Crystal record: ScRhAuSn (I-4m2)

This crystal was derived from ScRhPtSn (I-4m2) by replacing Pt by Au.

How was it computed?
The geometry is from r2SCAN (VASP, 450 eV cutoff) under symmetry constraints. Single-point runs followed with RPA@r2SCAN (VASP). Values from PBEsol (VASP) and the machine-learned potential PET-OMat-S follow a separate relaxation.

Computing times, on virtual CPUs of a shared Intel Xeon server
Method | k-points | One run
r2SCAN (VASP) | 12×12×12 | not given
r2SCAN (GPAW) | 12×12×12 | 4.8 min on 8 CPUs
PBEsol (VASP) | 12×12×12 | not given
LAK (VASP) | 12×12×12 | not given
RPA@r2SCAN (VASP) | n/a | not given
PET-OMat-S | n/a | under 1 s on 1 CPU
PBEsol+DMFT (w2dynamics) | 14×14×14 | not given
One run is the wall time to compute the 4-atom cell from scratch, at fixed geometry with those k-points, plus any analysis of its bands, orbitals and charges, which differs between methods. The RPA's time for a cell covers about twenty starts of its program, on the primitive cell and several k-meshes, which count as one run. DMFT's k-points and times are for primitive cells, which can have fewer atoms, and one run covers its bands and all the iterations of its loop.

A machine-learned potential finds that this structure, once disturbed, distorts and gains at least 16 meV per atom. The RPA's numerical error is about 5 meV per atom in a crystal with a clear gap and 15 in one without, or at times three times that, so it doesn't resolve smaller differences. The Fermi velocity is from interpolated bands, which at times puts it 10 to 20% too low. The density of states is a broadened average over interpolated bands, and can be 20% or more from the value at the Fermi level itself.

Where are the atoms?
data_ScRhAuSn
_symmetry_space_group_name_H-M 'I-4m2'
_symmetry_Int_Tables_number 119
_cell_length_a 4.438
_cell_length_b 4.438
_cell_length_c 7.28
_cell_angle_alpha 90
_cell_angle_beta 90
_cell_angle_gamma 90
loop_
_atom_site_label
_atom_site_fract_x
_atom_site_fract_y
_atom_site_fract_z
Sc1 0 0 0
Rh1 0.5 0 0.25
Sn1 0 0 0.5
Au1 0 0.5 0.25

What does the calculation predict?
Property | r2SCAN | PBEsol | RPA@r2SCAN | PET-OMat-S
Formation energy (eV/atom) | −0.652 | −0.658 | −0.652 | −0.632
Volume per atom (Å³) | 17.92 | 17.51 | n/a | 18.26
Density of states at E_F (states/eV per atom) | 0.55 | 0.60 | n/a | n/a
Mean Fermi velocity (10⁵ m/s) | 3.9 | 3.5 | n/a | n/a

It has no band gap in r2SCAN, and the states at the Fermi level are mainly Rh d and Sc d. Dynamical mean-field theory (PBEsol+DMFT in w2dynamics; U = 4.5 eV and J = 0.67 eV on Rh d) describes the paramagnet at 600 K. Such results depend on U and J. The paramagnet is a Fermi liquid. It has a mass enhancement of 1.1 and no large unscreened d moment.

What is known of its stability?
At 0 K, PET-OMat-S finds almost no stiffness against one strain.